Relaxed structures: CaAgP

A uniaxial stress strained CaAgP along [0001]. Positive strain is tensile. The atoms and the rest of the lattice relaxed, so that the only stress is the imposed one.

CaAgP (P-62m), +0.5% uniaxial strain along [0001], relaxed in PBE (GPAW):
{"group": "P-62m", "cell": {"a": 7.058, "c": 4.223}, "sites": [["Ag", "3f", 0, 0.7477, 0], ["Ca", "3g", 0, 0.4113, 0.5], ["P", "1b", 0, 0, 0.5], ["P", "2c", "1/3", "2/3", 0]]}

CaAgP (P-62m), +1% uniaxial strain along [0001], relaxed in PBE (GPAW):
{"group": "P-62m", "cell": {"a": 7.049, "c": 4.244}, "sites": [["Ag", "3f", 0, 0.7479, 0], ["Ca", "3g", 0, 0.4115, 0.5], ["P", "1b", 0, 0, 0.5], ["P", "2c", "1/3", "2/3", 0]]}

CaAgP (P-62m), +1.5% uniaxial strain along [0001], relaxed in PBE (GPAW):
{"group": "P-62m", "cell": {"a": 7.04, "c": 4.265}, "sites": [["Ag", "3f", 0, 0.7481, 0], ["Ca", "3g", 0, 0.4117, 0.5], ["P", "1b", 0, 0, 0.5], ["P", "2c", "1/3", "2/3", 0]]}

CaAgP (P-62m), +1.5% uniaxial strain along [0001], other dimensions held, relaxed in PBE (GPAW):
{"group": "P-62m", "cell": {"a": 7.067, "c": 4.265}, "sites": [["Ag", "3f", 0, 0.7479, 0], ["Ca", "3g", 0, 0.4113, 0.5], ["P", "1b", 0, 0, 0.5], ["P", "2c", "1/3", "2/3", 0]]}
